Relaxed structures: Ti3Ir2Ge3

In Ti3Ir2Ge3, one Ge atom in 9 was replaced by Al, Si or Ga. All runs used one cell of 24 atoms, in which the atoms and the lattice relaxed.

Ti3Ir2Ge3 (P-62m), relaxed in r2SCAN+D3(BJ):
{"group": "P-62m", "cell": {"a": 7.034, "c": 2.906}, "sites": [["Ge", "3g", 0, 0.7187, 0.5], ["Ir", "2d", "1/3", "2/3", 0.5], ["Ti", "3f", 0, 0.347, 0]]}

Ti3Ir2Ge3 (P-62m), relaxed in HSE06:
{"group": "P-62m", "cell": {"a": 7.04, "c": 2.911}, "sites": [["Ge", "3g", 0, 0.718, 0.5], ["Ir", "2d", "1/3", "2/3", 0.5], ["Ti", "3f", 0, 0.3456, 0]]}

Ti3Ir2Ge3 (P-62m), relaxed in HSE12s:
{"group": "P-62m", "cell": {"a": 7.027, "c": 2.905}, "sites": [["Ge", "3g", 0, 0.7185, 0.5], ["Ir", "2d", "1/3", "2/3", 0.5], ["Ti", "3f", 0, 0.3463, 0]]}

Al substituting for Ge in Ti3Ir2Ge3 (P-62m), 1 in 9, relaxed in r2SCAN:
{"group": "Amm2", "cell": {"a": 8.781, "b": 12.295, "c": 7.007}, "sites": [["Al", "2a", 0, 0, 0.7356], ["Ge", "4c", 0.3178, 0, 0.7342], ["Ge", "4d", 0, 0.1309, 0.1241], ["Ge", "8f", 0.3317, 0.1372, 0.1359], ["Ir", "4d", 0, 0.1643, 0.5024], ["Ir", "8f", 0.3354, 0.165, 0.5007], ["Ti", "2b", 0.5, 0, 0.3508], ["Ti", "4c", 0.1656, 0, 0.3616], ["Ti", "4e", 0.5, 0.1716, 0.8246], ["Ti", "8f", 0.1674, 0.1868, 0.8184]]}

Al substituting for Ge in Ti3Ir2Ge3 (P-62m), 1 in 9, relaxed in PBEsol:
{"group": "Amm2", "cell": {"a": 8.693, "b": 12.24, "c": 6.978}, "sites": [["Al", "2a", 0, 0, 0.7395], ["Ge", "4c", 0.321, 0, 0.7387], ["Ge", "4d", 0, 0.1294, 0.123], ["Ge", "8f", 0.3324, 0.134, 0.1332], ["Ir", "4d", 0, 0.1643, 0.502], ["Ir", "8f", 0.335, 0.1652, 0.5006], ["Ti", "2b", 0.5, 0, 0.3592], ["Ti", "4c", 0.1658, 0, 0.364], ["Ti", "4e", 0.5, 0.1764, 0.8217], ["Ti", "8f", 0.1677, 0.1876, 0.8169]]}

Al substituting for Ge in Ti3Ir2Ge3 (P-62m), 1 in 9, relaxed in r2SCAN+D3(BJ):
{"group": "Amm2", "cell": {"a": 8.73, "b": 12.225, "c": 6.971}, "sites": [["Al", "2a", 0, 0, 0.7382], ["Ge", "4c", 0.318, 0, 0.7362], ["Ge", "4d", 0, 0.1297, 0.123], ["Ge", "8f", 0.3316, 0.1359, 0.1349], ["Ir", "4d", 0, 0.1643, 0.5023], ["Ir", "8f", 0.3354, 0.1651, 0.5006], ["Ti", "2b", 0.5, 0, 0.3517], ["Ti", "4c", 0.1656, 0, 0.362], ["Ti", "4e", 0.5, 0.172, 0.8244], ["Ti", "8f", 0.1675, 0.1869, 0.818]]}

Al substituting for Ge in Ti3Ir2Ge3 (P-62m), 1 in 9, relaxed in HSE06:
{"group": "Amm2", "cell": {"a": 8.755, "b": 12.232, "c": 6.977}, "sites": [["Al", "2a", 0, 0, 0.7373], ["Ge", "4c", 0.3192, 0, 0.7368], ["Ge", "4d", 0, 0.1302, 0.1233], ["Ge", "8f", 0.3319, 0.136, 0.1347], ["Ir", "4d", 0, 0.1645, 0.5019], ["Ir", "8f", 0.3349, 0.165, 0.5004], ["Ti", "2b", 0.5, 0, 0.3521], ["Ti", "4c", 0.1659, 0, 0.3621], ["Ti", "4e", 0.5, 0.1716, 0.8248], ["Ti", "8f", 0.1677, 0.1864, 0.8181]]}

Al substituting for Ge in Ti3Ir2Ge3 (P-62m), 1 in 9, relaxed in HSE12s:
{"group": "Amm2", "cell": {"a": 8.736, "b": 12.209, "c": 6.962}, "sites": [["Al", "2a", 0, 0, 0.7388], ["Ge", "4c", 0.3192, 0, 0.7384], ["Ge", "4d", 0, 0.1294, 0.1226], ["Ge", "8f", 0.3319, 0.1346, 0.1338], ["Ir", "4d", 0, 0.1646, 0.5019], ["Ir", "8f", 0.3348, 0.1652, 0.5004], ["Ti", "2b", 0.5, 0, 0.3556], ["Ti", "4c", 0.1659, 0, 0.3638], ["Ti", "4e", 0.5, 0.1728, 0.8237], ["Ti", "8f", 0.1677, 0.1872, 0.8169]]}

Si substituting for Ge in Ti3Ir2Ge3 (P-62m), 1 in 9, relaxed in r2SCAN:
{"group": "Amm2", "cell": {"a": 8.752, "b": 12.207, "c": 7.078}, "sites": [["Ge", "4c", 0.1691, 0, 0.7152], ["Ge", "4e", 0.5, 0.1427, 0.1437], ["Ge", "8f", 0.1668, 0.1422, 0.1425], ["Ir", "4e", 0.5, 0.1649, 0.5032], ["Ir", "8f", 0.1669, 0.167, 0.4996], ["Si", "2b", 0.5, 0, 0.7019], ["Ti", "2a", 0, 0, 0.3467], ["Ti", "4c", 0.3329, 0, 0.3458], ["Ti", "4d", 0, 0.1728, 0.8261], ["Ti", "8f", 0.335, 0.1701, 0.8287]]}

Si substituting for Ge in Ti3Ir2Ge3 (P-62m), 1 in 9, relaxed in PBEsol:
{"group": "Amm2", "cell": {"a": 8.681, "b": 12.146, "c": 7.039}, "sites": [["Ge", "4c", 0.1689, 0, 0.7205], ["Ge", "4e", 0.5, 0.1397, 0.1408], ["Ge", "8f", 0.1665, 0.1393, 0.1399], ["Ir", "4e", 0.5, 0.1653, 0.5029], ["Ir", "8f", 0.1669, 0.1672, 0.4998], ["Si", "2b", 0.5, 0, 0.7067], ["Ti", "2a", 0, 0, 0.3523], ["Ti", "4c", 0.3329, 0, 0.3504], ["Ti", "4d", 0, 0.1751, 0.8238], ["Ti", "8f", 0.3348, 0.1726, 0.8264]]}

Si substituting for Ge in Ti3Ir2Ge3 (P-62m), 1 in 9, relaxed in r2SCAN+D3(BJ):
{"group": "Amm2", "cell": {"a": 8.708, "b": 12.141, "c": 7.038}, "sites": [["Ge", "4c", 0.3309, 0, 0.7173], ["Ge", "4d", 0, 0.1415, 0.1426], ["Ge", "8f", 0.3333, 0.141, 0.1414], ["Ir", "4d", 0, 0.1651, 0.5031], ["Ir", "8f", 0.3331, 0.1671, 0.4996], ["Si", "2a", 0, 0, 0.704], ["Ti", "2b", 0.5, 0, 0.3475], ["Ti", "4c", 0.1671, 0, 0.3463], ["Ti", "4e", 0.5, 0.1729, 0.8259], ["Ti", "8f", 0.165, 0.1704, 0.8285]]}

Si substituting for Ge in Ti3Ir2Ge3 (P-62m), 1 in 9, relaxed in HSE06:
{"group": "Amm2", "cell": {"a": 8.72, "b": 12.147, "c": 7.05}, "sites": [["Ge", "4c", 0.3314, 0, 0.7167], ["Ge", "4d", 0, 0.1419, 0.1429], ["Ge", "8f", 0.3327, 0.1415, 0.1416], ["Ir", "4d", 0, 0.1647, 0.503], ["Ir", "8f", 0.3332, 0.1669, 0.4992], ["Si", "2a", 0, 0, 0.7049], ["Ti", "2b", 0.5, 0, 0.3456], ["Ti", "4c", 0.1669, 0, 0.3461], ["Ti", "4e", 0.5, 0.1726, 0.8263], ["Ti", "8f", 0.1643, 0.1693, 0.8291]]}

Si substituting for Ge in Ti3Ir2Ge3 (P-62m), 1 in 9, relaxed in HSE12s:
{"group": "Amm2", "cell": {"a": 8.702, "b": 12.125, "c": 7.038}, "sites": [["Ge", "4c", 0.3315, 0, 0.7171], ["Ge", "4d", 0, 0.1419, 0.1428], ["Ge", "8f", 0.3328, 0.1414, 0.1414], ["Ir", "4d", 0, 0.1646, 0.5028], ["Ir", "8f", 0.3332, 0.1668, 0.4991], ["Si", "2a", 0, 0, 0.7051], ["Ti", "2b", 0.5, 0, 0.3464], ["Ti", "4c", 0.1669, 0, 0.3468], ["Ti", "4e", 0.5, 0.1728, 0.8261], ["Ti", "8f", 0.1643, 0.1695, 0.8288]]}

Ga substituting for Ge in Ti3Ir2Ge3 (P-62m), 1 in 9, relaxed in r2SCAN:
{"group": "Amm2", "cell": {"a": 8.772, "b": 12.284, "c": 7.036}, "sites": [["Ga", "2a", 0, 0, 0.726], ["Ge", "4c", 0.3261, 0, 0.7249], ["Ge", "4d", 0, 0.1363, 0.1335], ["Ge", "8f", 0.3323, 0.1398, 0.1392], ["Ir", "4d", 0, 0.1664, 0.5], ["Ir", "8f", 0.3342, 0.1658, 0.5008], ["Ti", "2b", 0.5, 0, 0.3478], ["Ti", "4c", 0.1657, 0, 0.3546], ["Ti", "4e", 0.5, 0.1724, 0.8267], ["Ti", "8f", 0.1672, 0.1802, 0.8216]]}

Ga substituting for Ge in Ti3Ir2Ge3 (P-62m), 1 in 9, relaxed in PBEsol:
{"group": "Amm2", "cell": {"a": 8.683, "b": 12.22, "c": 6.997}, "sites": [["Ga", "2a", 0, 0, 0.736], ["Ge", "4c", 0.3272, 0, 0.7342], ["Ge", "4d", 0, 0.1313, 0.1286], ["Ge", "8f", 0.3322, 0.1343, 0.1341], ["Ir", "4d", 0, 0.1664, 0.5001], ["Ir", "8f", 0.3342, 0.1661, 0.5005], ["Ti", "2b", 0.5, 0, 0.3588], ["Ti", "4c", 0.1657, 0, 0.3637], ["Ti", "4e", 0.5, 0.1778, 0.8219], ["Ti", "8f", 0.1672, 0.1838, 0.8174]]}

Ga substituting for Ge in Ti3Ir2Ge3 (P-62m), 1 in 9, relaxed in r2SCAN+D3(BJ):
{"group": "Amm2", "cell": {"a": 8.726, "b": 12.211, "c": 6.994}, "sites": [["Ga", "2a", 0, 0, 0.7311], ["Ge", "4c", 0.3258, 0, 0.7289], ["Ge", "4d", 0, 0.1338, 0.131], ["Ge", "8f", 0.332, 0.1375, 0.1371], ["Ir", "4d", 0, 0.1664, 0.5001], ["Ir", "8f", 0.3343, 0.166, 0.5007], ["Ti", "2b", 0.5, 0, 0.3502], ["Ti", "4c", 0.1657, 0, 0.3576], ["Ti", "4e", 0.5, 0.1735, 0.8256], ["Ti", "8f", 0.1671, 0.1813, 0.8202]]}

Ga substituting for Ge in Ti3Ir2Ge3 (P-62m), 1 in 9, relaxed in HSE06:
{"group": "Amm2", "cell": {"a": 8.752, "b": 12.228, "c": 6.997}, "sites": [["Ga", "2a", 0, 0, 0.7271], ["Ge", "4c", 0.3265, 0, 0.7273], ["Ge", "4d", 0, 0.1352, 0.1324], ["Ge", "8f", 0.3327, 0.1383, 0.1383], ["Ir", "4d", 0, 0.1669, 0.5001], ["Ir", "8f", 0.3338, 0.1661, 0.5013], ["Ti", "2b", 0.5, 0, 0.3481], ["Ti", "4c", 0.1659, 0, 0.3533], ["Ti", "4e", 0.5, 0.172, 0.8276], ["Ti", "8f", 0.1682, 0.1807, 0.8212]]}

Ga substituting for Ge in Ti3Ir2Ge3 (P-62m), 1 in 9, relaxed in HSE12s:
{"group": "Amm2", "cell": {"a": 8.736, "b": 12.191, "c": 6.975}, "sites": [["Ga", "2a", 0, 0, 0.7358], ["Ge", "4c", 0.3252, 0, 0.7332], ["Ge", "4d", 0, 0.1311, 0.1282], ["Ge", "8f", 0.3318, 0.135, 0.1353], ["Ir", "4d", 0, 0.1668, 0.5005], ["Ir", "8f", 0.3342, 0.1663, 0.5011], ["Ti", "2b", 0.5, 0, 0.3529], ["Ti", "4c", 0.1658, 0, 0.3605], ["Ti", "4e", 0.5, 0.1742, 0.825], ["Ti", "8f", 0.1675, 0.1841, 0.8177]]}
